Relaxed structures: Pt5S2Se8

The amount of Sb in Pt5S2Se8 was varied, by putting it in place of one Se atom (site 2 of 4) in cells of 60 and 15 atoms. In each cell the atoms and the lattice relaxed.

Pt5S2Se8 (P-3m1), relaxed in vdW-DF-cx (SIESTA):
{"group": "P-3m1", "cell": {"a": 3.723, "c": 25.131}, "sites": [["Pt", "1b", 0, 0, 0.5], ["Pt", "2c", 0, 0, 0.1031], ["Pt", "2c", 0, 0, 0.3098], ["S", "2d", "1/3", "2/3", 0.4537], ["Se", "2d", "1/3", "2/3", 0.0492], ["Se", "2d", "1/3", "2/3", 0.2559], ["Se", "2d", "1/3", "2/3", 0.6365], ["Se", "2d", "1/3", "2/3", 0.843]]}

Sb substituting for Se (site 2 of 4) in Pt5S2Se8 (P-3m1), 3.12% Sb, relaxed in PBE+D3(BJ) (our DFT code):
{"group": "P3m1", "cell": {"a": 7.479, "c": 23.933}, "sites": [["Pt", "1c", "2/3", "1/3", 0.1029], ["Pt", "1c", "2/3", "1/3", 0.3066], ["Pt", "1c", "2/3", "1/3", 0.4991], ["Pt", "1c", "2/3", "1/3", 0.6931], ["Pt", "1c", "2/3", "1/3", 0.8986], ["Pt", "3d", 0.1666, 0.3331, 0.4992], ["Pt", "3d", 0.1666, 0.3332, 0.1029], ["Pt", "3d", 0.1667, 0.3334, 0.3066], ["Pt", "3d", 0.1668, 0.3335, 0.8986], ["Pt", "3d", 0.1695, 0.3389, 0.6922], ["S", "1a", 0, 0, 0.5465], ["S", "1b", "1/3", "2/3", 0.4519], ["S", "3d", 0.0012, 0.5006, 0.5467], ["S", "3d", 0.3331, 0.1665, 0.4521], ["Sb", "1a", 0, 0, 0.7535], ["Se", "1a", 0, 0, 0.1571], ["Se", "1a", 0, 0, 0.3607], ["Se", "1a", 0, 0, 0.9531], ["Se", "1b", "1/3", "2/3", 0.0486], ["Se", "1b", "1/3", "2/3", 0.2525], ["Se", "1b", "1/3", "2/3", 0.6306], ["Se", "1b", "1/3", "2/3", 0.8442], ["Se", "3d", 0.0002, 0.5001, 0.157], ["Se", "3d", 0.0006, 0.5003, 0.9527], ["Se", "3d", 0.0025, 0.5012, 0.7463], ["Se", "3d", 0.3312, 0.1656, 0.6398], ["Se", "3d", 0.3314, 0.1657, 0.8442], ["Se", "3d", 0.3332, 0.1666, 0.2526], ["Se", "3d", 0.3332, 0.1666, 0.0487], ["Se", "3d", 0.5, 0.0001, 0.3607]]}

Sb substituting for Se (site 2 of 4) in Pt5S2Se8 (P-3m1), 12.5% Sb, relaxed in PBE+D3(BJ) (our DFT code):
15
Lattice="1.8736 3.2452 0 -3.7473 0 0 0 0 24.0564" pbc="T T T"
Se -1.874 1.082 1.21
Pt 0 0 2.503
Se 0 2.163 3.795
Se -1.874 1.082 6.074
Pt 0 0 7.361
Se 0 2.163 8.651
S -1.874 1.082 10.85
Pt 0 0 11.968
S 0 2.163 13.106
Se -1.874 1.082 15.234
Pt 0 0 16.574
Sb 0 2.163 18.076
Se -1.874 1.082 20.365
Pt 0 0 21.682
Se 0 2.163 22.974

Sb substituting for Se (site 2 of 4) in Pt5S2Se8 (P-3m1), 12.5% Sb, relaxed in vdW-DF-cx (SIESTA):
15
Lattice="1.8703 3.2395 0 -3.7407 0 0 0 0 25.0962" pbc="T T T"
Se -1.87 1.08 1.288
Pt 0 0 2.631
Se 0 2.16 3.972
Se -1.87 1.08 6.406
Pt 0 0 7.744
Se 0 2.16 9.081
S -1.87 1.08 11.352
Pt 0 0 12.498
S 0 2.16 13.663
Se -1.87 1.08 15.84
Pt 0 0 17.237
Sb 0 2.16 18.785
Se -1.87 1.08 21.224
Pt 0 0 22.577
Se 0 2.16 23.924
